Relaxed structures: HgZn2Te3

Films of HgZn2Te3 with (010) faces were cut to different thicknesses. Each has the bulk's composition, and bare surfaces. Indices refer to the conventional cell of the ordered crystal (Imm2). On the cubic axes of the simpler crystal in which Zn and Hg aren't told apart, (010) is of the type {110}. The in-plane lattice was held at the bulk's, and all atoms relaxed.

HgZn2Te3 (Imm2), relaxed in HSE06 (our DFT code):
{"group": "Imm2", "cell": {"a": 4.437, "b": 13.306, "c": 6.291}, "sites": [["Hg", "2b", 0, 0.5, 0.5029], ["Te", "2a", 0, 0, 0.7255], ["Te", "4d", 0, 0.3259, 0.7615], ["Zn", "4d", 0, 0.1688, 0.4993]]}

HgZn2Te3 (Imm2), relaxed in vdW-DF3-opt2 (Quantum ESPRESSO):
{"group": "Imm2", "cell": {"a": 4.422, "b": 13.279, "c": 6.291}, "sites": [["Hg", "2b", 0, 0.5, 0.4955], ["Te", "2a", 0, 0, 0.2785], ["Te", "4d", 0, 0.3245, 0.2368], ["Zn", "4d", 0, 0.169, 0.5012]]}

HgZn2Te3 (Imm2), relaxed in LDA (CP2K):
{"group": "Imm2", "cell": {"a": 4.355, "b": 13.069, "c": 6.185}, "sites": [["Hg", "2b", 0, 0.5, 0.5039], ["Te", "2a", 0, 0, 0.7224], ["Te", "4d", 0, 0.3248, 0.763], ["Zn", "4d", 0, 0.169, 0.4989]]}

The (010) surface of HgZn2Te3 (Imm2), 6.6 Å film, relaxed in HSE06 (our DFT code):
6
Lattice="4.4369 0 0 0 6.2908 0 0 0 17.5982" pbc="T T F"
Te 0 4.81 6.32
Zn 2.218 6.016 7.012
Te 2.218 1.628 8.799
Hg 0 3.456 8.799
Zn 2.218 6.016 10.586
Te 0 4.81 11.278

The (010) surface of HgZn2Te3 (Imm2), 6.6 Å film, relaxed in PBEsol (our DFT code):
6
Lattice="4.3842 0 0 0 6.2218 0 0 0 17.5982" pbc="T T F"
Te 0 4.757 6.326
Zn 2.192 5.936 7.056
Te 2.192 1.618 8.799
Hg 0 3.439 8.799
Zn 2.192 5.936 10.543
Te 0 4.757 11.272

The (010) surface of HgZn2Te3 (Imm2), 6.6 Å film, relaxed in r2SCAN (our DFT code):
6
Lattice="4.4169 0 0 0 6.2797 0 0 0 17.5982" pbc="T T F"
Te 0 4.81 6.308
Zn 2.208 5.991 7.033
Te 2.208 1.613 8.799
Hg 0 3.473 8.799
Zn 2.208 5.991 10.565
Te 0 4.81 11.291

The (010) surface of HgZn2Te3 (Imm2), 6.6 Å film, relaxed in vdW-DF3-opt2 (Quantum ESPRESSO):
6
Lattice="4.4224 0 0 0 6.2909 0 0 0 17.5982" pbc="T T F"
Te 0 4.8 6.275
Zn 2.211 6.01 7.011
Te 2.211 1.62 8.799
Hg 0 3.495 8.799
Zn 2.211 6.01 10.587
Te 0 4.8 11.323

The (010) surface of HgZn2Te3 (Imm2), 6.6 Å film, relaxed in LDA (CP2K):
6
Lattice="4.3548 0 0 0 6.1842 0 0 0 17.5982" pbc="T T F"
Te 0 4.729 6.333
Zn 2.177 5.904 7.06
Te 2.177 1.607 8.799
Hg 0 3.411 8.799
Zn 2.177 5.904 10.539
Te 0 4.729 11.265

The (010) surface of HgZn2Te3 (Imm2), 13.2 Å film, relaxed in HSE06 (our DFT code):
12
Lattice="4.4369 0 0 0 6.2908 0 0 0 24.1737" pbc="T T F"
Te 0 4.788 6.24
Zn 2.218 5.93 7.038
Hg 0 3.282 8.598
Te 2.218 1.526 8.826
Te 0 4.852 11.015
Zn 2.218 0.067 11.074
Zn 0 3.213 13.1
Te 2.218 1.706 13.158
Te 0 4.672 15.348
Hg 2.218 0.137 15.575
Zn 0 2.785 17.136
Te 2.218 1.643 17.934

The (010) surface of HgZn2Te3 (Imm2), 13.2 Å film, relaxed in PBEsol (our DFT code):
12
Lattice="4.3842 0 0 0 6.2218 0 0 0 24.1737" pbc="T T F"
Te 0 4.732 6.282
Zn 2.192 5.844 7.112
Hg 0 3.26 8.643
Te 2.192 1.504 8.869
Te 0 4.81 11.034
Zn 2.192 0.072 11.086
Te 2.192 1.699 13.139
Zn 0 3.182 13.087
Te 0 4.614 15.305
Hg 2.192 0.149 15.53
Zn 0 2.733 17.062
Te 2.192 1.621 17.892

The (010) surface of HgZn2Te3 (Imm2), 13.2 Å film, relaxed in r2SCAN (our DFT code):
12
Lattice="4.4169 0 0 0 6.2797 0 0 0 24.1737" pbc="T T F"
Te 0 4.787 6.238
Zn 2.208 5.903 7.064
Hg 0 3.291 8.61
Te 2.208 1.507 8.835
Te 0 4.851 11.034
Zn 2.208 0.069 11.075
Te 2.208 1.712 13.14
Zn 0 3.209 13.099
Te 0 4.647 15.339
Hg 2.208 0.152 15.564
Zn 0 2.763 17.11
Te 2.208 1.647 17.935

The (010) surface of HgZn2Te3 (Imm2), 13.2 Å film, relaxed in vdW-DF3-opt2 (Quantum ESPRESSO):
12
Lattice="4.4224 0 0 0 6.2909 0 0 0 24.1737" pbc="T T F"
Te 0 4.787 6.187
Zn 2.211 5.921 7.039
Hg 0 3.304 8.586
Te 2.211 1.507 8.841
Te 0 4.86 11.023
Zn 2.211 0.066 11.086
Zn 0 3.211 13.087
Te 2.211 1.715 13.151
Te 0 4.653 15.333
Hg 2.211 0.158 15.588
Zn 0 2.776 17.135
Te 2.211 1.642 17.987

The (010) surface of HgZn2Te3 (Imm2), 13.2 Å film, relaxed in LDA (CP2K):
12
Lattice="4.3548 0 0 0 6.1842 0 0 0 24.1737" pbc="T T F"
Te 0 4.694 6.312
Zn 2.177 5.805 7.137
Hg 0 3.244 8.681
Te 2.177 1.49 8.883
Te 0 4.789 11.05
Zn 2.177 0.077 11.087
Te 2.177 1.697 13.124
Zn 0 3.169 13.086
Te 0 4.582 15.29
Hg 2.177 0.152 15.493
Zn 0 2.713 17.037
Te 2.177 1.602 17.862

The (010) surface of HgZn2Te3 (Imm2), 19.7 Å film, relaxed in HSE06 (our DFT code):
18
Lattice="4.4369 0 0 0 6.2908 0 0 0 30.7492" pbc="T T F"
Te 0 4.75 6.209
Zn 2.218 5.901 6.989
Hg 0 3.266 8.586
Te 2.218 1.503 8.769
Zn 2.218 0.043 11.004
Te 0 4.827 11.003
Te 2.218 1.7 13.073
Zn 0 3.197 13.113
Hg 2.218 0.06 15.375
Te 0 4.61 15.375
Zn 0 3.197 17.637
Te 2.218 1.7 17.676
Zn 2.218 0.043 19.745
Te 0 4.827 19.747
Te 2.218 1.503 21.98
Hg 0 3.266 22.164
Zn 2.218 5.901 23.761
Te 0 4.75 24.54

The (010) surface of HgZn2Te3 (Imm2), 19.7 Å film, relaxed in PBEsol (our DFT code):
18
Lattice="4.3842 0 0 0 6.2218 0 0 0 30.7492" pbc="T T F"
Te 0 4.689 6.291
Zn 2.192 5.813 7.1
Hg 0 3.244 8.674
Te 2.192 1.479 8.846
Zn 2.192 0.048 11.052
Te 0 4.786 11.064
Te 2.192 1.691 13.09
Zn 0 3.163 13.137
Hg 2.192 0.066 15.375
Te 0 4.548 15.375
Zn 0 3.163 17.612
Te 2.192 1.691 17.659
Zn 2.192 0.048 19.697
Te 0 4.786 19.685
Te 2.192 1.479 21.903
Hg 0 3.244 22.075
Zn 2.192 5.813 23.65
Te 0 4.689 24.458

The (010) surface of HgZn2Te3 (Imm2), 19.7 Å film, relaxed in r2SCAN (our DFT code):
18
Lattice="4.4169 0 0 0 6.2797 0 0 0 30.7492" pbc="T T F"
Te 0 4.746 6.219
Zn 2.208 5.872 7.025
Hg 0 3.276 8.612
Te 2.208 1.483 8.786
Zn 2.208 0.047 11.015
Te 0 4.829 11.034
Te 2.208 1.705 13.066
Zn 0 3.191 13.12
Hg 2.208 0.067 15.375
Te 0 4.583 15.375
Zn 0 3.191 17.63
Te 2.208 1.705 17.683
Zn 2.208 0.047 19.735
Te 0 4.829 19.715
Te 2.208 1.483 21.963
Hg 0 3.276 22.137
Zn 2.208 5.872 23.724
Te 0 4.746 24.53

The (010) surface of HgZn2Te3 (Imm2), 19.7 Å film, relaxed in vdW-DF3-opt2 (Quantum ESPRESSO):
18
Lattice="4.4224 0 0 0 6.2909 0 0 0 30.7492" pbc="T T F"
Te 0 4.741 6.152
Zn 2.211 5.893 6.971
Hg 0 3.295 8.58
Te 2.211 1.485 8.766
Zn 2.211 0.045 10.998
Te 0 4.838 11.017
Te 2.211 1.707 13.053
Zn 0 3.194 13.107
Hg 2.211 0.068 15.375
Te 0 4.58 15.375
Zn 0 3.194 17.643
Te 2.211 1.707 17.696
Te 0 4.838 19.732
Zn 2.211 0.045 19.751
Te 2.211 1.485 21.983
Hg 0 3.295 22.169
Zn 2.211 5.893 23.778
Te 0 4.741 24.597

The (010) surface of HgZn2Te3 (Imm2), 19.7 Å film, relaxed in LDA (CP2K):
18
Lattice="4.3548 0 0 0 6.1842 0 0 0 30.7492" pbc="T T F"
Te 0 4.654 6.342
Zn 2.177 5.777 7.143
Hg 0 3.226 8.729
Te 2.177 1.466 8.884
Zn 2.177 0.049 11.078
Te 0 4.763 11.099
Te 2.177 1.685 13.1
Zn 0 3.144 13.152
Hg 2.177 0.07 15.375
Te 0 4.517 15.375
Te 2.177 1.685 17.649
Zn 0 3.144 17.597
Zn 2.177 0.049 19.671
Te 0 4.763 19.65
Te 2.177 1.466 21.865
Hg 0 3.226 22.02
Zn 2.177 5.777 23.606
Te 0 4.654 24.408
